Crystal record: Sr5Al (R32)

This crystal was derived from Sr5Mg (R32) by replacing Mg by Al.

Method
We optimised the atoms and lattice with plane-wave r2SCAN in our DFT code, keeping the symmetry. For comparison we relaxed it with PBEsol (our DFT code).

Computing times, on virtual CPUs of a shared AMD EPYC server
Method | k-points | One run
r2SCAN (our DFT code) | 6×6×6 | 54 s on 1 CPU
PBEsol (our DFT code) | 6×6×6 | 38 s on 1 CPU
r2SCAN (our DFT code, second run) | 6×6×6 | 50 s on 1 CPU
MS-B86bl (VASP) | 6×6×6 | not given
HSE06 (our DFT code) | 5×5×5 | 58 s on 4 CPUs
HSE12 (our DFT code) | 5×5×5 | 64 s on 4 CPUs
One run is the wall time to compute the 6-atom cell from scratch, at fixed geometry with those k-points, plus any analysis of its bands, orbitals and charges, which differs between methods.

A machine-learned potential finds that this structure, once disturbed, distorts and gains at least 99 meV per atom. The plasma energy is the unscreened one, from the bands' slopes on the Fermi surface, which was sampled on a fine grid of its own, and not on the k-mesh. It is not the plasmon's energy, which is shifted by transitions between bands. Among metals that have been measured, Drude fits to optical data mostly come within 10% of such values for simple and noble metals. They are up to about 40% lower for transition metals and their compounds, and lower still for strongly correlated ones. The mean over directions is a root mean square. The product ρλ of resistivity and mean free path follows from the Fermi surface alone, which was sampled on a fine grid of its own, and not on the k-mesh. It assumes one mean free path λ for all electrons, and gives neither ρ nor λ by itself. The smaller it is, the less resistivity a thin film's or wire's surfaces add. As a guide to real films it is rough: among metals that have been measured, fits to resistivity against thickness match it for some, and are larger for most, at times tenfold. The mean over directions is a harmonic one. The k-mesh alone can make changes of about 3% in the density of states, so its trend here is hardly resolved. A review of the runs doubts the density of states, as the average over energy may be far from the value at the Fermi level itself, and can even change the other way.

Structure
Trigonal, R32 (No. 155, hexagonal axes), with a = 6.967 Å, c = 19.547 Å
Al 3b (0, 0, 1/2)
Sr 6c (0, 0, 0.1584), 9d (0, 0.6407, 0)

Stability
At 0 K, PBEsol finds a vibration that is very soft or unstable. In r2SCAN it is unstable against its elements.

Properties
Property | r2SCAN | PBEsol
Formation energy (eV/atom) | 0.136 | 0.121
Volume per atom (Å³) | 45.65 | 42.56
Drude plasma energy (mean over directions), in eV | 1.90 | 1.91
Resistivity times mean free path, ρλ (mean over directions), in 10⁻¹⁶ Ω m² | 30.2 | 26.5

It has no band gap in r2SCAN. It has none in HSE06 or HSE12 either.